Monoclinic Ru2Pd2GeSi3 from first principles

This crystal was built from Pt2Pd2GeSi3 (Pm; itself made from PtSi by substitution) by replacing Pt by Ru.

GPAW relaxed the cell in PBEsol, with GPAW's PBE PAW data sets, plane waves to 600 eV, Gaussian smearing of 0.1 eV. A copy was also relaxed with the machine-learned potential PET-OMat-S.

Computing times, on virtual CPUs of a shared server
Method | k-points | One run
PBEsol (GPAW) | 6×10×6 | 3 min on 6 CPUs
LAK (VASP) | 6×10×6 | not given
PET-OMat-S | n/a | under 1 s on 1 CPU
One run is the wall time to compute the 8-atom cell from scratch, at fixed geometry with those k-points, plus any analysis of its bands, orbitals and charges, which differs between methods.

The cell's proportions changed by 23% as it relaxed. The density of states is a broadened average over interpolated bands, and can be 20% or more from the value at the Fermi level itself.

Method | Formation energy (eV/atom) | Volume per atom (Å³) | Bulk modulus (GPa) | Density of states at E_F (states/eV per atom)
PBEsol | −0.584 | 14.20 | n/a | 0.29
PET-OMat-S | −0.511 | 14.66 | 158 | n/a

It has no band gap in PBEsol, and the states at the Fermi level are mainly Ru d and Pd d.

At 0 K, PET-OMat-S finds no imaginary vibration in a supercell of 16 atoms.

{"space_group": "Pm (No. 6)", "abc_angstrom": [5.67, 3.106, 6.45], "angles": [90, 90.5, 90], "sites": [["Si", "1a", 0.7007, 0, 0.0578], ["Si", "1b", 0.3016, 0.5, 0.9422], ["Si", "1a", 0.1764, 0, 0.4436], ["Ge", "1b", 0.8238, 0.5, 0.5552], ["Pd", "1a", 0.4985, 0, 0.7031], ["Pd", "1b", 0.4932, 0.5, 0.2948], ["Ru", "1a", 0.0074, 0, 0.8056], ["Ru", "1b", 0.9983, 0.5, 0.1977]]}